Relaxed structures: Ba2NbTiO6

In Ba2NbTiO6, one O atom in 24 (next to 2 Ti) was replaced by N or P. All runs used one cell of 40 atoms, in which the atoms and the lattice relaxed.

N substituting for O (next to 2 Ti) in Ba2NbTiO6 (P4/mmm), 1 in 24, relaxed in PBEsol (VASP):
{"group": "I4mm", "cell": {"a": 11.416, "c": 8.094}, "sites": [["Ba", "8d", 0, 0.2466, 0.9994], ["Ba", "8d", 0, 0.2507, 0.4995], ["N", "2a", 0, 0, 0.4989], ["Nb", "8c", 0.25, 0.25, 0.2493], ["O", "2a", 0, 0, 0.9979], ["O", "4b", 0, 0.5, 0.4993], ["O", "8c", 0.1263, 0.1263, 0.2492], ["O", "8c", 0.1263, 0.1263, 0.7495], ["O", "8c", 0.2499, 0.2499, 0.9993], ["O", "16e", 0.1251, 0.3749, 0.2494], ["Ti", "2a", 0, 0, 0.2612], ["Ti", "2a", 0, 0, 0.7402], ["Ti", "4b", 0, 0.5, 0.2495]]}

P substituting for O (next to 2 Ti) in Ba2NbTiO6 (P4/mmm), 1 in 24, relaxed in PBEsol (VASP):
40
Lattice="-8.2989 0 0 -4.1495 -0.0001 8.0893 4.1495 8.0893 -0.0001" pbc="T T T"
Nb -4.151 0.003 0.005
Nb -0.001 0.003 0.006
O -4.154 2.033 0.006
O -0.004 2.032 0.007
O -6.189 4.047 0.006
Ti -4.198 4.047 0.006
O -2.039 4.047 0.006
Ti -0.048 4.047 0.006
O -4.154 6.062 0.007
O -0.005 6.063 0.006
O -2.08 0.003 0.113
O -8.15 0.003 1.987
O -4.308 0.003 1.987
Ba -6.232 2.051 2.002
Ba -2.086 2.103 1.95
O -4.154 4.048 2.021
O -0.004 4.047 2.021
Ba -2.082 6.044 2.002
Ba 2.064 5.992 1.95
Ti -8.131 0.005 4.049
Ti -4.33 0.004 4.049
O -6.23 0.002 4.052
P -2.081 0.002 4.051
O -8.15 2.066 4.05
O -4.308 2.067 4.05
O -2.08 3.94 4.051
Nb -4.151 4.048 4.051
Nb -0.001 4.048 4.051
O -6.23 4.154 4.051
O -4.001 6.027 4.05
O -0.158 6.027 4.05
O -8.151 0.003 6.116
O -4.308 0.003 6.116
Ba -6.232 2.051 6.099
O -8.304 4.047 6.08
O -4.154 4.048 6.08
Ba -2.083 6.044 6.098
Ba -2.085 2.103 6.151
Ba -6.235 5.991 6.151
O -10.379 0.003 7.989
